Relaxed structures: Re3S4Cl

Sheets with different numbers of (001) layers were taken from layered Re3S4Cl, stacked as in the bulk. Indices refer to the conventional cell of the ordered crystal (P-1). Each sheet stands free in vacuum, and its atoms and in-plane lattice relaxed.

A sheet of Re3S4Cl (P-1), 1 layer, relaxed in PBE+D3(BJ) (GPAW):
16
Lattice="6.3291 -0.0095 0 -0.4244 6.3504 0 0 0 20.897" pbc="T T F"
Cl 2.177 1.299 6.496
S 0.45 3.885 8.063
S 5.888 0.649 8.646
Re 1.623 1.88 8.677
S 3.579 3.278 8.952
S 2.843 0.017 9.611
Re 5.795 2.698 9.894
Re 1.663 4.084 10.141
Re 0.711 0.59 10.756
Re 2.908 1.967 11.003
S 5.86 4.647 11.286
S 5.124 1.387 11.945
Re 0.751 2.794 12.22
S 2.815 4.016 12.251
S 1.924 0.789 12.834
Cl 0.197 3.375 14.401

A sheet of Re3S4Cl (P-1), 2 layers, relaxed in PBE+D3(BJ) (GPAW):
32
Lattice="6.3298 -0.0068 0 -0.4217 6.3603 0 0 0 28.8257" pbc="T T F"
Cl 2.168 1.294 6.474
S 0.444 3.886 8.032
S 5.872 0.65 8.617
Re 1.607 1.878 8.652
S 3.563 3.279 8.923
S 2.82 0.009 9.591
Re 5.78 2.701 9.864
Re 1.647 4.081 10.116
Re 0.687 0.584 10.729
Re 2.887 1.961 10.979
S 5.843 4.65 11.265
S 5.101 1.406 11.894
Re 0.731 2.785 12.187
S 2.791 4.005 12.231
S 1.898 0.782 12.81
Cl 0.194 3.35 14.379
Cl 4.558 6.015 14.446
S 3.276 2.223 16.015
Re 4.443 0.22 16.639
S 1.961 5.36 16.595
S 0.073 1.599 16.932
S 5.239 4.709 17.561
Re 2.287 1.044 17.846
Re 4.487 2.421 18.096
Re 3.105 5.284 18.71
Re 5.724 0.297 18.961
S 2.354 2.996 19.234
S 1.19 6.086 19.902
Re 3.567 1.127 20.173
S 5.632 2.348 20.208
S 4.309 5.479 20.794
Cl 3.006 1.711 22.352
